Al3N2P (P31m)

Al3N2P was modelled from Ga3N2P (P31m; itself made from GaN by substitution) by replacing Ga by Al.

The geometry is from r2SCAN (our DFT code, 500 eV cutoff) under symmetry constraints. Single-point runs followed with the hybrid HSE06 (our DFT code).

Computing times, on virtual CPUs of a shared AMD EPYC server
Method | k-points | One run
r2SCAN (our DFT code) | 6×6×5 | 28 s on 1 CPU
LAK (VASP) | 6×6×5 | not given
r2SCANh (VASP) | 3×3×3 | not given
HSE06 (our DFT code) | 3×3×3 | 28 s on 1 CPU
HSE06 (VASP) | 3×3×3 | not given
One run is the wall time to compute the 12-atom cell from scratch, at fixed geometry with those k-points, plus any analysis of its bands, orbitals and charges, which differs between methods.

The formation energy's elemental references include orthorhombic P. For the thermal conductivity, force constants were fitted to randomly displaced supercells, with k-meshes of their own, for the phonons' Boltzmann equation with three-phonon, four-phonon and isotope scattering. The crystal is perfect, ordered and at its 0 K volume, and conduction and scattering by electrons are left out. With r2SCAN or PBEsol, half of about 90 measured crystals came within a fifth and nine in ten within a factor of 2, not counting the softest and most anharmonic, for which no value is given. A random alloy can conduct several times less than an ordered one, and tens of times less if its masses differ widely. A learned potential lacks long-range dipole forces, and is typically 10 to 25% from DFT.

data_Al3N2P
_symmetry_space_group_name_H-M 'P31m'
_symmetry_Int_Tables_number 157
_cell_length_a 5.822
_cell_length_b 5.822
_cell_length_c 5.418
_cell_angle_alpha 90
_cell_angle_beta 90
_cell_angle_gamma 120
loop_
_atom_site_label
_atom_site_fract_x
_atom_site_fract_y
_atom_site_fract_z
N1 0 0.3167 0.3778
N2 0 0 0.883
P1 0.3333 0.6667 0.8721
Al1 0.3333 0.6667 0.4408
Al2 0 0.2888 0.0291
Al3 0 0 0.5207

At 0 K, r2SCAN finds no imaginary vibration at the zone centre.

Method | Band gap (eV) | Formation energy (eV/atom) | Volume per atom (Å³) | Mean lattice thermal conductivity at 300 K (W/(m K))
r2SCAN | 1.85 | −1.070 | 13.25 | 39.2
HSE06 | 2.27 | n/a | n/a | n/a

In r2SCAN the gap is indirect; the valence edge is mainly P p; the conduction edge is mainly Al s and N s. PBEsol in our DFT code disagrees on the band gap, giving 1.24 eV.